Magnetic moments of Lu4Fe3B6 (C2/m)

The starting structure is that of Y4Fe3B6 (R-3m), with Y replaced by Lu.

Method
VASP relaxed the atoms and the lattice in PBE, with PBE PAW potentials (B, Fe_pv, Lu_3), a 520 eV cutoff, Gaussian smearing of 0.1 eV and 5×4×3 k-points along the computed cell's own vectors. The spins are collinear and spin–orbit coupling is left out, so no moment has an orbital part. An atom's moment is the part within a sphere round it, so the atoms' moments needn't add up to the cell's. In a test, such moments on V to Ni lay typically 0.2 to 0.4 μB from measured ordered moments. In a test, a search of spin orders like the one below ended with antiparallel spins for three in four known antiferromagnets, and with parallel ones for seven in eight ferromagnets.

Computing times, on virtual CPUs of a shared server
Method | k-points | Work | Runs | Total CPU time
PBE (VASP) | 5×4×3 | 1 cell of 26 atoms, relaxed | 16 | 22 h
A total includes any relaxation, mostly from another method's geometry, and further runs for band edges, spin states, other properties or references, whose cells and meshes can differ.

A machine-learned potential finds that the relaxed structure, once disturbed, distorts and gains about 18 meV per atom or more. The PBE formation energy is against the pure elements, each relaxed by the same method, and has no fitted corrections. In a test on known compounds, such values lay typically 0.05 eV per atom from measured enthalpies, and over 0.18 in one case of ten. It doesn't show whether the crystal is stable against other compounds.

Structure
The crystal is monoclinic (C2/m). Its 26-atom cell in POSCAR format:
Lu4Fe3B6
1.0
-2.6303 -4.5558 0
2.0272 -1.1704 -6.7262
7.9775 -4.6058 0.9326
B Fe Lu
12 6 8
Direct
0.3334 0.4988 0.1663
0.832 0.5 0
0.3334 0.5012 0.8337
0.168 0.5 0
0.6666 0.4988 0.1663
0.6666 0.5012 0.8337
0.8334 0.4988 0.6663
0.332 0.5 0.5
0.8334 0.5012 0.3337
0.668 0.5 0.5
0.1666 0.4988 0.6663
0.1666 0.5012 0.3337
0 0 0
0 0.3298 0.8658
0 0.6702 0.1342
0.5 0 0.5
0.5 0.3298 0.3658
0.5 0.6702 0.6342
0 0.7753 0.783
0 0.2247 0.217
0.5 0.2311 0.0462
0.5 0.7689 0.9538
0.5 0.7753 0.283
0.5 0.2247 0.717
0 0.2311 0.5462
0 0.7689 0.4538

Spin moments in μB, in the same order of atoms:
PBE: 0.00 0.00 0.00 0.00 0.00 0.00 0.00 0.00 0.00 0.00 0.00 0.00 2.43 0.35 0.35 −2.43 −0.35 −0.35 −0.02 −0.02 −0.14 −0.14 0.02 0.02 0.14 0.14

Results
Net spin moment of the 26-atom cell: PBE gives 0.00 μB
Formation energy: PBE gives −0.441 eV/atom
Volume: PBE gives 12.98 Å³ per atom

In PBE the state given has antiparallel spins that cancel, and no gap or one of under 0.1 eV. Its spins started with sizes of 3 μB on some of the Fe. The cell was doubled to hold this order. The crystal was first relaxed from a start with parallel spins, and two other patterns of signs were then tried at that geometry. The lower lay 7 meV per atom of Fe below the first state, so it was relaxed in its turn and is the one given. The first had parallel spins, with a net moment of 3.93 μB for this cell. So small a difference leaves the true order open. The relaxation kept the symmetry of the atoms and their starting spins. Any distortions of under 0.02 Å were then averaged out. The crystal started in the space group R-3m and ended in C2/m. That change may belong to this one state at 0 K, and need not be seen in a sample.